Relaxed structures: Sc2InGaO6

In Sc2InGaO6, one O atom in 18 (next to 1 Ga) was replaced by N, F or Cl. All runs used one cell of 30 atoms, in which the atoms and the lattice relaxed.

Sc2InGaO6 (Cm), relaxed in PBE:
{"group": "Cm", "cell": {"a": 11.463, "b": 3.217, "c": 7.083, "beta": 106.23}, "sites": [["Ga", "2a", 0.359, 0, 0.6305], ["In", "2a", 0.1484, 0.5, 0.3383], ["O", "2a", 0.0177, 0.5, 0.7861], ["O", "2a", 0.1775, 0, 0.5511], ["O", "2a", 0.2062, 0, 0.1507], ["O", "2a", 0.2733, 0.5, 0.8717], ["O", "2a", 0.3536, 0.5, 0.4744], ["O", "2a", 0.4657, 0, 0.2037], ["Sc", "2a", 0.1413, 0, 0.8327], ["Sc", "2a", 0.3573, 0.5, 0.1608]]}

Sc2InGaO6 (Cm), relaxed in r2SCAN+D3(BJ) (doubtful: this method may have relaxed the cell to another structure than the given one):
{"group": "Cm", "cell": {"a": 11.359, "b": 3.143, "c": 6.813, "beta": 105.24}, "sites": [["Ga", "2a", 0.3513, 0, 0.6579], ["In", "2a", 0.1502, 0.5, 0.336], ["O", "2a", 0.018, 0.5, 0.7929], ["O", "2a", 0.1665, 0, 0.5453], ["O", "2a", 0.2109, 0, 0.1445], ["O", "2a", 0.2882, 0.5, 0.8527], ["O", "2a", 0.3506, 0.5, 0.4827], ["O", "2a", 0.4694, 0, 0.1979], ["Sc", "2a", 0.1339, 0, 0.8264], ["Sc", "2a", 0.3611, 0.5, 0.1636]]}

N substituting for O (next to 1 Ga) in Sc2InGaO6 (Cm), 1 in 18, spin-polarized, relaxed in PBE:
30
Lattice="-1.5853 0 6.9 -5.7428 -4.8445 0.3124 5.7428 -4.8445 -0.3124" pbc="T T T"
O 2.142 -6.455 0.914
Sc 3.854 -4.836 0.895
O 2.112 -3.23 0.92
Sc -1.889 -6.468 1.207
O -3.601 -4.849 1.226
Sc -1.874 -3.23 1.184
O -0.691 -8.074 1.395
O -0.716 -4.855 1.428
O -0.716 -1.604 1.428
In 1.185 -8.074 2.23
In 1.164 -4.845 2.244
In 1.164 -1.614 2.244
O 3.287 -4.827 3.036
O -2.456 -6.477 3.348
O -2.421 -3.23 3.337
O 1.185 -6.468 3.691
O 1.123 -3.23 3.692
O -4.558 -4.836 4.003
Ga -2.58 -4.854 4.385
Ga -2.58 -1.606 4.385
Ga -2.717 -8.074 4.516
O -1.039 -4.838 5.391
O -1.039 -1.622 5.391
N -1.107 -8.074 5.489
Sc 0.35 -6.429 5.671
Sc 0.269 -3.23 5.677
O 1.747 -4.808 5.856
Sc -5.392 -4.875 5.984
O -3.996 -6.496 6.169
O -3.988 -3.23 6.162

N substituting for O (next to 1 Ga) in Sc2InGaO6 (Cm), 1 in 18, spin-polarized, relaxed in r2SCAN+D3(BJ) (doubtful: this method may have relaxed the cell to another structure than the given one):
30
Lattice="-1.4837 0 6.6468 -5.689 -4.737 0.2287 5.689 -4.737 -0.2287" pbc="T T T"
O 2.196 -6.327 0.866
Sc 3.863 -4.74 0.928
O 2.175 -3.158 0.897
O -3.493 -4.726 1.095
Sc -1.797 -3.158 1.12
Sc -1.826 -6.313 1.157
O -0.63 -7.895 1.283
O -0.634 -4.744 1.331
O -0.634 -1.572 1.331
In 1.218 -7.895 2.136
In 1.203 -4.743 2.186
In 1.203 -1.573 2.186
O 3.253 -4.759 3.038
O -2.403 -3.158 3.233
O -2.436 -6.294 3.267
O 1.081 -6.34 3.546
O 1.097 -3.158 3.567
O -4.608 -4.713 3.775
Ga -2.7 -7.895 4.438
Ga -2.647 -4.697 4.413
Ga -2.647 -1.619 4.413
O -0.971 -4.72 5.244
O -0.971 -1.596 5.244
N -1.028 -7.895 5.323
Sc 0.332 -6.256 5.447
Sc 0.3 -3.158 5.467
O 1.945 -4.734 5.568
Sc -5.357 -4.797 5.676
O -3.595 -3.158 5.731
O -3.744 -6.319 5.797

F substituting for O (next to 1 Ga) in Sc2InGaO6 (Cm), 1 in 18, spin-polarized, relaxed in PBE:
30
Lattice="-1.7161 0 6.9418 -5.8819 -4.8493 0.3918 5.8819 -4.8493 -0.3918" pbc="T T T"
O 2.153 -6.477 0.894
Sc 3.904 -4.821 0.913
O 2.095 -3.233 0.888
Sc -1.978 -6.494 1.304
O -3.729 -4.838 1.285
Sc -1.942 -3.233 1.267
O -0.75 -8.082 1.46
O -0.799 -4.885 1.468
O -0.799 -1.581 1.468
In 1.189 -8.082 2.198
In 1.14 -4.854 2.182
In 1.14 -1.611 2.182
O 3.302 -4.802 2.997
O -2.58 -6.513 3.388
O -2.506 -3.233 3.384
O 0.956 -3.233 3.617
O 1.245 -6.47 3.681
O -4.637 -4.845 4.073
Ga -2.647 -4.876 4.375
Ga -2.647 -1.589 4.375
Ga -2.973 -8.082 4.592
F -0.9 -8.082 5.406
O -1.114 -4.898 5.403
O -1.114 -1.568 5.403
Sc 0.395 -6.405 5.664
Sc 0.167 -3.233 5.664
O 1.616 -4.812 5.925
Sc -5.487 -4.91 6.056
O -4.266 -6.503 6.317
O -4.175 -3.233 6.297

F substituting for O (next to 1 Ga) in Sc2InGaO6 (Cm), 1 in 18, spin-polarized, relaxed in r2SCAN+D3(BJ) (doubtful: this method may have relaxed the cell to another structure than the given one):
30
Lattice="-1.6486 0 6.7724 -5.8 -4.7842 0.3453 5.8 -4.7842 -0.3453" pbc="T T T"
O 2.153 -6.404 0.884
Sc 3.868 -4.761 0.911
O 2.102 -3.189 0.887
O -3.647 -4.759 1.23
Sc -1.896 -3.189 1.216
Sc -1.932 -6.402 1.257
O -0.707 -7.974 1.392
O -0.751 -4.815 1.418
O -0.751 -1.564 1.418
In 1.15 -4.787 2.142
In 1.15 -1.592 2.142
In 1.187 -7.974 2.159
O 3.26 -4.754 2.977
O -2.54 -6.409 3.322
O -2.47 -3.189 3.332
O 0.957 -3.189 3.543
O 1.204 -6.379 3.586
O -4.596 -4.784 3.931
Ga -2.644 -4.799 4.337
Ga -2.644 -1.58 4.337
Ga -2.906 -7.974 4.502
F -0.808 -7.974 5.21
O -1.093 -4.837 5.311
O -1.093 -1.542 5.311
Sc 0.4 -6.316 5.528
Sc 0.183 -3.189 5.522
O 1.66 -4.766 5.757
Sc -5.4 -4.847 5.873
O -4.14 -6.397 6.102
O -3.983 -3.189 6.051

Cl substituting for O (next to 1 Ga) in Sc2InGaO6 (Cm), 1 in 18, relaxed in PBE:
30
Lattice="-1.7812 0 7.1025 -5.94 -4.8997 0.4398 5.94 -4.8997 -0.4398" pbc="T T T"
O 2.217 -6.448 0.88
Sc 3.912 -4.886 0.914
O 2.083 -3.266 0.901
O -3.723 -4.984 1.32
Sc -2.056 -3.266 1.305
Sc -2.028 -6.547 1.354
O -0.866 -4.908 1.486
O -0.866 -1.625 1.486
O -0.87 -8.166 1.677
In 1.101 -4.938 2.154
In 1.101 -1.595 2.154
In 1.147 -8.166 2.308
O 3.389 -4.859 3.023
O -2.527 -3.266 3.432
O -2.551 -6.574 3.463
O 1.071 -3.266 3.672
O 1.331 -6.497 3.786
O -4.609 -4.936 4.226
Ga -3.004 -8.166 4.357
Ga -2.627 -4.914 4.42
Ga -2.627 -1.618 4.42
O -1.089 -4.916 5.452
O -1.089 -1.617 5.452
Sc 0.448 -6.375 5.773
Sc 0.189 -3.266 5.809
Cl -1.529 -8.166 6.035
O 1.62 -4.803 6.061
Sc -5.492 -5.058 6.213
O -4.32 -6.63 6.5
O -4.452 -3.266 6.507

Cl substituting for O (next to 1 Ga) in Sc2InGaO6 (Cm), 1 in 18, relaxed in r2SCAN+D3(BJ) (doubtful: this method may have relaxed the cell to another structure than the given one):
30
Lattice="-1.7054 0 6.75 -5.9172 -4.814 0.3602 5.9172 -4.814 -0.3602" pbc="T T T"
O 2.324 -6.256 0.82
O 2.075 -3.209 0.83
Sc 3.914 -4.764 0.93
O -3.593 -4.977 1.181
Sc -1.939 -3.209 1.245
Sc -2.004 -6.469 1.291
O -0.806 -4.871 1.413
O -0.806 -1.548 1.413
O -0.837 -8.023 1.605
In 1.191 -8.023 2.098
In 1.141 -4.833 2.068
In 1.141 -1.585 2.068
O 3.255 -4.674 3.018
O -2.459 -3.209 3.319
O -2.662 -6.558 3.379
O 0.876 -3.209 3.471
O 1.334 -6.41 3.561
O -4.583 -4.823 3.921
Ga -2.616 -4.878 4.223
Ga 2.642 -3.209 4.215
Ga -2.616 -1.541 4.223
O -1.056 -4.888 5.221
O -1.056 -1.531 5.221
Sc 0.554 -6.265 5.464
Sc 0.07 -3.209 5.493
O 1.815 -4.601 5.612
Cl -1.274 -8.023 5.695
Sc -5.363 -4.968 5.824
O -4.103 -6.631 5.972
O -4.223 -3.209 6.095
